Relaxed structures: NiFe

Biaxial strain was applied to NiFe in the (001) plane. Positive strain is tensile. Indices refer to the conventional cell of the ordered crystal (Cm). On the cubic axes of the simpler crystal in which Fe and Ni aren't told apart, (001) is of the type {210}. The atoms and the rest of the lattice relaxed, so that the only stress is the imposed one.

NiFe (Cm), spin-polarized, relaxed in PBE (VASP):
{"group": "Cm", "cell": {"a": 8.058, "b": 3.545, "c": 7.101, "beta": 116.57}, "sites": [["Fe", "2a", 0.0058, 0.5, 0.2543], ["Fe", "2a", 0.2504, 0.5, 0.1204], ["Fe", "2a", 0.494, 0, 0.7474], ["Fe", "2a", 0.4999, 0.5, 0.4995], ["Ni", "2a", 0.0009, 0, 0.0018], ["Ni", "2a", 0.2485, 0.5, 0.6259], ["Ni", "2a", 0.2495, 0, 0.3742], ["Ni", "2a", 0.2509, 0, 0.8765]]}

NiFe (Cm), -2% biaxial strain in the (001) plane, spin-polarized, relaxed in PBE (VASP):
{"group": "Cm", "cell": {"a": 7.897, "b": 3.474, "c": 7.246, "beta": 116.27}, "sites": [["Fe", "2a", 0.0054, 0.5, 0.2526], ["Fe", "2a", 0.2497, 0, 0.88], ["Fe", "2a", 0.4952, 0, 0.7457], ["Fe", "2a", 0.4999, 0.5, 0.4997], ["Ni", "2a", 0.2498, 0.5, 0.1247], ["Ni", "2a", 0.2506, 0.5, 0.6257], ["Ni", "2a", 0.251, 0, 0.3741], ["Ni", "2a", 0.4983, 0.5, 0.9976]]}

NiFe (Cm), -1% biaxial strain in the (001) plane, spin-polarized, relaxed in PBE (VASP):
{"group": "Cm", "cell": {"a": 7.978, "b": 3.51, "c": 7.174, "beta": 116.47}, "sites": [["Fe", "2a", 0.0053, 0.5, 0.2543], ["Fe", "2a", 0.2503, 0.5, 0.1202], ["Fe", "2a", 0.4943, 0, 0.7474], ["Fe", "2a", 0.5, 0.5, 0.4999], ["Ni", "2a", 0.0014, 0, 0.0022], ["Ni", "2a", 0.2487, 0.5, 0.6259], ["Ni", "2a", 0.2494, 0, 0.3743], ["Ni", "2a", 0.2506, 0, 0.8759]]}

NiFe (Cm), +1% biaxial strain in the (001) plane, spin-polarized, relaxed in PBE (VASP):
{"group": "Cm", "cell": {"a": 8.139, "b": 3.581, "c": 7.023, "beta": 116.58}, "sites": [["Fe", "2a", 0.0002, 0, 0.5008], ["Fe", "2a", 0.0064, 0.5, 0.2527], ["Fe", "2a", 0.2494, 0, 0.8793], ["Fe", "2a", 0.4937, 0, 0.7457], ["Ni", "2a", 0.2487, 0.5, 0.1229], ["Ni", "2a", 0.2503, 0.5, 0.6258], ["Ni", "2a", 0.2518, 0, 0.374], ["Ni", "2a", 0.4996, 0.5, 0.9988]]}

NiFe (Cm), +2% biaxial strain in the (001) plane, spin-polarized, relaxed in PBE (VASP):
{"group": "Cm", "cell": {"a": 8.22, "b": 3.616, "c": 6.939, "beta": 116.5}, "sites": [["Fe", "2a", 0.0002, 0, 0.5009], ["Fe", "2a", 0.0068, 0.5, 0.2527], ["Fe", "2a", 0.2491, 0, 0.8791], ["Fe", "2a", 0.4933, 0, 0.7457], ["Ni", "2a", 0.0003, 0, 0.9994], ["Ni", "2a", 0.2482, 0.5, 0.1223], ["Ni", "2a", 0.25, 0.5, 0.6259], ["Ni", "2a", 0.2521, 0, 0.3741]]}

NiFe (Cm), +2% biaxial strain in the (001) plane, other dimensions held, spin-polarized, relaxed in PBE (VASP):
{"group": "Cm", "cell": {"a": 8.219, "b": 3.616, "c": 7.13, "beta": 117.03}, "sites": [["Fe", "2a", 0.0001, 0, 0.5008], ["Fe", "2a", 0.0069, 0.5, 0.2526], ["Fe", "2a", 0.2492, 0, 0.8797], ["Fe", "2a", 0.4933, 0, 0.7457], ["Ni", "2a", 0.2487, 0.5, 0.1228], ["Ni", "2a", 0.2503, 0.5, 0.6257], ["Ni", "2a", 0.2519, 0, 0.374], ["Ni", "2a", 0.4996, 0.5, 0.9989]]}
